Relaxed structures: Hf2Pt2SSe7

Biaxial strain was applied to Hf2Pt2SSe7 in the (0001) plane. Positive strain is tensile. The atoms and the rest of the lattice relaxed, so that the only stress is the imposed one.

Hf2Pt2SSe7 (P3m1), -0.75% biaxial strain in the (0001) plane, relaxed in PBE+D3(BJ) (VASP):
{"group": "P3m1", "cell": {"a": 3.676, "c": 22.533}, "sites": [["Hf", "1b", "1/3", "2/3", 0.5003], ["Hf", "1b", "1/3", "2/3", 0.9957], ["Pt", "1b", "1/3", "2/3", 0.2493], ["Pt", "1b", "1/3", "2/3", 0.7513], ["S", "1a", 0, 0, 0.9336], ["Se", "1a", 0, 0, 0.1902], ["Se", "1a", 0, 0, 0.429], ["Se", "1a", 0, 0, 0.6924], ["Se", "1c", "2/3", "1/3", 0.0679], ["Se", "1c", "2/3", "1/3", 0.3083], ["Se", "1c", "2/3", "1/3", 0.5715], ["Se", "1c", "2/3", "1/3", 0.8105]]}

Hf2Pt2SSe7 (P3m1), +0.75% biaxial strain in the (0001) plane, relaxed in PBE+D3(BJ) (VASP):
{"group": "P3m1", "cell": {"a": 3.732, "c": 22.253}, "sites": [["Hf", "1b", "1/3", "2/3", 0.5002], ["Hf", "1b", "1/3", "2/3", 0.9957], ["Pt", "1b", "1/3", "2/3", 0.249], ["Pt", "1b", "1/3", "2/3", 0.7515], ["S", "1a", 0, 0, 0.9341], ["Se", "1a", 0, 0, 0.1907], ["Se", "1a", 0, 0, 0.4292], ["Se", "1a", 0, 0, 0.6932], ["Se", "1c", "2/3", "1/3", 0.0678], ["Se", "1c", "2/3", "1/3", 0.3074], ["Se", "1c", "2/3", "1/3", 0.5713], ["Se", "1c", "2/3", "1/3", 0.8099]]}

Hf2Pt2SSe7 (P3m1), +1.5% biaxial strain in the (0001) plane, relaxed in PBE+D3(BJ) (VASP):
{"group": "P3m1", "cell": {"a": 3.76, "c": 22.114}, "sites": [["Hf", "1b", "1/3", "2/3", 0.5002], ["Hf", "1b", "1/3", "2/3", 0.9956], ["Pt", "1b", "1/3", "2/3", 0.2489], ["Pt", "1b", "1/3", "2/3", 0.7516], ["S", "1a", 0, 0, 0.9344], ["Se", "1a", 0, 0, 0.1909], ["Se", "1a", 0, 0, 0.4293], ["Se", "1a", 0, 0, 0.6937], ["Se", "1c", "2/3", "1/3", 0.0677], ["Se", "1c", "2/3", "1/3", 0.3069], ["Se", "1c", "2/3", "1/3", 0.5712], ["Se", "1c", "2/3", "1/3", 0.8097]]}

Hf2Pt2SSe7 (P3m1), +1.5% biaxial strain in the (0001) plane, other dimensions held, relaxed in PBE+D3(BJ) (VASP):
{"group": "P3m1", "cell": {"a": 3.76, "c": 22.39}, "sites": [["Hf", "1b", "1/3", "2/3", 0.5002], ["Hf", "1b", "1/3", "2/3", 0.9957], ["Pt", "1b", "1/3", "2/3", 0.2489], ["Pt", "1b", "1/3", "2/3", 0.7516], ["S", "1a", 0, 0, 0.9352], ["Se", "1a", 0, 0, 0.1914], ["Se", "1a", 0, 0, 0.43], ["Se", "1a", 0, 0, 0.6942], ["Se", "1c", "2/3", "1/3", 0.067], ["Se", "1c", "2/3", "1/3", 0.3063], ["Se", "1c", "2/3", "1/3", 0.5704], ["Se", "1c", "2/3", "1/3", 0.8091]]}
